Computed properties of Sc5Bi3O4S8 (Imm2)

This crystal was built from Bi2OS2 (P4/nmm) by replacing 62.5% of the Bi by Sc in an ordered pattern.

How was it computed?
We optimised the atoms and lattice with plane-wave r2SCAN+D3(BJ) in VASP, keeping the symmetry. We then ran the hybrid HSE06+D3(BJ) (VASP) on the result. For comparison we relaxed it with rev-vdW-DF2 (VASP).

Computing times, on virtual CPUs of a shared Intel Xeon server
Method | k-points | One run
r2SCAN+D3(BJ) (VASP) | 6×6×6 | 4.6 min on 16 CPUs
rev-vdW-DF2 (VASP) | 6×6×6 | 3.6 min on 12 CPUs
TM (VASP) | 6×6×6 | 36 min on 12 CPUs
HSE06+D3(BJ) (VASP) | 3×3×3 | 38 min on 16 CPUs
One run is the wall time to compute the 20-atom cell from scratch, at fixed geometry with those k-points, plus any analysis of its bands, orbitals and charges, which differs between methods.

Spin-orbit coupling is left out of the properties listed below, though the crystal holds Bi. The formation energy's elemental references include the S8 molecule.

What does the calculation predict?
Property | r2SCAN+D3(BJ) | HSE06+D3(BJ) | rev-vdW-DF2
Band gap (eV) | 0.09 | 0.56 | 0.00
Formation energy (eV/atom) | −1.946 | n/a | −1.840
Volume per atom (Å³) | 18.82 | n/a | 18.98

What is known of its stability?
At 0 K, the machine-learned potential SevenNet-l3i5+D3(BJ) finds it unstable, with imaginary vibration at the zone centre (down to 55i cm⁻¹). Its r2SCAN+D3(BJ) energy of mixing from Bi2OS2 and Sc2OS2 in the P4/nmm structure is +66 meV/atom.

Where are the atoms?
Orthorhombic, Imm2 (No. 44), with a = 5.287 Å, b = 5.334 Å, c = 26.689 Å
O 8e (0.251, 0.259, 0.2483)
S 2b (1/2, 0, 0.0535), 2b (0, 1/2, 0.0474), 2a (0, 0, 0.9591), 2a (0, 0, 0.4587), 2b (0, 1/2, 0.3411), 2b (1/2, 0, 0.3559), 2a (0, 0, 0.1504), 2a (0, 0, 0.6500)
Bi 2b (1/2, 0, 0.1976), 2a (0, 0, 0.2962), 2b (0, 1/2, 0.4334)
Sc 2b (0, 1/2, 0.2112), 2a (0, 0, 0.7843), 2b (1/2, 0, 0.4444), 2a (0, 0, 0.0620), 2a (0, 0, 0.5618)